Relaxed structures: Nb5Te

In Nb5Te, one Te atom in 4 was replaced by Se or I. All runs used one cell of 24 atoms, in which the atoms and the lattice relaxed.

Nb5Te (C2/m), relaxed in r2SCAN:
{"group": "C2/m", "cell": {"a": 4.592, "b": 13.762, "c": 3.512, "beta": 90.09}, "sites": [["Nb", "2a", 0, 0, 0], ["Nb", "4g", 0, 0.3278, 0], ["Nb", "4h", 0, 0.1638, 0.5], ["Te", "2d", 0, 0.5, 0.5]]}

Nb5Te (C2/m), relaxed in PBEsol:
{"group": "C2/m", "cell": {"a": 4.541, "b": 13.743, "c": 3.458, "beta": 90.11}, "sites": [["Nb", "2a", 0, 0, 0], ["Nb", "4g", 0, 0.3276, 0], ["Nb", "4h", 0, 0.1643, 0.5], ["Te", "2d", 0, 0.5, 0.5]]}

Nb5Te (C2/m), relaxed in r2SCAN+D3(BJ):
{"group": "C2/m", "cell": {"a": 4.561, "b": 13.698, "c": 3.49, "beta": 90.08}, "sites": [["Nb", "2a", 0, 0, 0], ["Nb", "4g", 0, 0.328, 0], ["Nb", "4h", 0, 0.1637, 0.5], ["Te", "2d", 0, 0.5, 0.5]]}

Nb5Te (C2/m), relaxed in HSE03:
{"group": "C2/m", "cell": {"a": 4.574, "b": 13.671, "c": 3.501, "beta": 90.11}, "sites": [["Nb", "2a", 0, 0, 0], ["Nb", "4g", 0, 0.3282, 0], ["Nb", "4h", 0, 0.1635, 0.5], ["Te", "2d", 0, 0.5, 0.5]]}

Nb5Te (C2/m), relaxed in HSE06:
{"group": "C2/m", "cell": {"a": 4.574, "b": 13.639, "c": 3.503, "beta": 90.13}, "sites": [["Nb", "2a", 0, 0, 0], ["Nb", "4g", 0, 0.3283, 0], ["Nb", "4h", 0, 0.1634, 0.5], ["Te", "2d", 0, 0.5, 0.5]]}

Se substituting for Te in Nb5Te (C2/m), 1 in 4, relaxed in r2SCAN:
{"group": "C2/m", "cell": {"a": 8.332, "b": 13.753, "c": 8.346, "beta": 113.56}, "sites": [["Nb", "4g", 0, 0.3371, 0], ["Nb", "4h", 0, 0.1625, 0.5], ["Nb", "4i", 0.1242, 0, 0.368], ["Nb", "4i", 0.1324, 0.5, 0.8761], ["Nb", "8j", 0.1227, 0.1705, 0.8776], ["Nb", "8j", 0.1245, 0.3279, 0.3748], ["Nb", "8j", 0.2493, 0.3349, 0.7497], ["Se", "2a", 0, 0, 0], ["Te", "2d", 0, 0.5, 0.5], ["Te", "4i", 0.2495, 0.5, 0.2503]]}

Se substituting for Te in Nb5Te (C2/m), 1 in 4, relaxed in PBEsol:
{"group": "C2/m", "cell": {"a": 8.214, "b": 13.743, "c": 8.23, "beta": 113.43}, "sites": [["Nb", "4g", 0, 0.3368, 0], ["Nb", "4h", 0, 0.163, 0.5], ["Nb", "4i", 0.1236, 0, 0.3671], ["Nb", "4i", 0.1334, 0.5, 0.8767], ["Nb", "8j", 0.1228, 0.1707, 0.8776], ["Nb", "8j", 0.1245, 0.3278, 0.3749], ["Nb", "8j", 0.2494, 0.3344, 0.7498], ["Se", "2a", 0, 0, 0], ["Te", "2d", 0, 0.5, 0.5], ["Te", "4i", 0.249, 0.5, 0.2507]]}

Se substituting for Te in Nb5Te (C2/m), 1 in 4, relaxed in HSE03:
{"group": "C2/m", "cell": {"a": 8.305, "b": 13.658, "c": 8.322, "beta": 113.63}, "sites": [["Nb", "4g", 0, 0.3374, 0], ["Nb", "4h", 0, 0.1622, 0.5], ["Nb", "4i", 0.1244, 0, 0.3683], ["Nb", "4i", 0.1318, 0.5, 0.8762], ["Nb", "8j", 0.1225, 0.1701, 0.8776], ["Nb", "8j", 0.1246, 0.3281, 0.3748], ["Nb", "8j", 0.2492, 0.3354, 0.7497], ["Se", "2a", 0, 0, 0], ["Te", "2d", 0, 0.5, 0.5], ["Te", "4i", 0.2495, 0.5, 0.2504]]}

Se substituting for Te in Nb5Te (C2/m), 1 in 4, relaxed in HSE06:
{"group": "C2/m", "cell": {"a": 8.307, "b": 13.623, "c": 8.326, "beta": 113.66}, "sites": [["Nb", "4g", 0, 0.3374, 0], ["Nb", "4h", 0, 0.1621, 0.5], ["Nb", "4i", 0.1245, 0, 0.3685], ["Nb", "4i", 0.1316, 0.5, 0.8763], ["Nb", "8j", 0.1225, 0.1699, 0.8776], ["Nb", "8j", 0.1246, 0.3282, 0.3748], ["Nb", "8j", 0.2493, 0.3355, 0.7497], ["Se", "2a", 0, 0, 0], ["Te", "2d", 0, 0.5, 0.5], ["Te", "4i", 0.2496, 0.5, 0.2504]]}

I substituting for Te in Nb5Te (C2/m), 1 in 4, relaxed in r2SCAN:
{"group": "C2/m", "cell": {"a": 8.366, "b": 13.83, "c": 8.381, "beta": 113.5}, "sites": [["I", "2a", 0, 0, 0], ["Nb", "4g", 0, 0.3365, 0], ["Nb", "4h", 0, 0.1637, 0.5], ["Nb", "4i", 0.1246, 0.5, 0.8741], ["Nb", "4i", 0.126, 0, 0.3756], ["Nb", "8j", 0.1249, 0.1732, 0.8745], ["Nb", "8j", 0.1249, 0.3281, 0.3755], ["Nb", "8j", 0.2488, 0.3348, 0.7491], ["Te", "2d", 0, 0.5, 0.5], ["Te", "4i", 0.2494, 0, 0.7504]]}

I substituting for Te in Nb5Te (C2/m), 1 in 4, relaxed in PBEsol:
{"group": "C2/m", "cell": {"a": 8.244, "b": 13.824, "c": 8.26, "beta": 113.25}, "sites": [["I", "2a", 0, 0, 0], ["Nb", "4g", 0, 0.3361, 0], ["Nb", "4h", 0, 0.164, 0.5], ["Nb", "4i", 0.1247, 0.5, 0.8741], ["Nb", "4i", 0.126, 0, 0.3752], ["Nb", "8j", 0.1246, 0.1732, 0.8748], ["Nb", "8j", 0.125, 0.3278, 0.3755], ["Nb", "8j", 0.2488, 0.3344, 0.7492], ["Te", "2d", 0, 0.5, 0.5], ["Te", "4i", 0.2494, 0, 0.7503]]}

I substituting for Te in Nb5Te (C2/m), 1 in 4, relaxed in r2SCAN+D3(BJ):
{"group": "C2/m", "cell": {"a": 8.314, "b": 13.763, "c": 8.33, "beta": 113.51}, "sites": [["I", "2a", 0, 0, 0], ["Nb", "4g", 0, 0.3366, 0], ["Nb", "4h", 0, 0.1635, 0.5], ["Nb", "4i", 0.1247, 0.5, 0.8741], ["Nb", "4i", 0.1259, 0, 0.3756], ["Nb", "8j", 0.1247, 0.1729, 0.8748], ["Nb", "8j", 0.1249, 0.3282, 0.3755], ["Nb", "8j", 0.2489, 0.335, 0.7492], ["Te", "2d", 0, 0.5, 0.5], ["Te", "4i", 0.2495, 0, 0.7505]]}

I substituting for Te in Nb5Te (C2/m), 1 in 4, relaxed in HSE03:
{"group": "C2/m", "cell": {"a": 8.339, "b": 13.735, "c": 8.359, "beta": 113.56}, "sites": [["I", "2a", 0, 0, 0], ["Nb", "4g", 0, 0.3368, 0], ["Nb", "4h", 0, 0.1634, 0.5], ["Nb", "4i", 0.1249, 0.5, 0.8742], ["Nb", "4i", 0.1258, 0, 0.3756], ["Nb", "8j", 0.1248, 0.3283, 0.3754], ["Nb", "8j", 0.1249, 0.1729, 0.8747], ["Nb", "8j", 0.2489, 0.3352, 0.7492], ["Te", "2d", 0, 0.5, 0.5], ["Te", "4i", 0.2495, 0, 0.7505]]}

I substituting for Te in Nb5Te (C2/m), 1 in 4, relaxed in HSE06:
{"group": "C2/m", "cell": {"a": 8.343, "b": 13.698, "c": 8.36, "beta": 113.62}, "sites": [["I", "2a", 0, 0, 0], ["Nb", "4g", 0, 0.3369, 0], ["Nb", "4h", 0, 0.1633, 0.5], ["Nb", "4i", 0.1251, 0.5, 0.8742], ["Nb", "4i", 0.1258, 0, 0.3753], ["Nb", "8j", 0.1249, 0.3284, 0.3753], ["Nb", "8j", 0.125, 0.1727, 0.8746], ["Nb", "8j", 0.249, 0.3353, 0.7492], ["Te", "2d", 0, 0.5, 0.5], ["Te", "4i", 0.2495, 0, 0.7504]]}
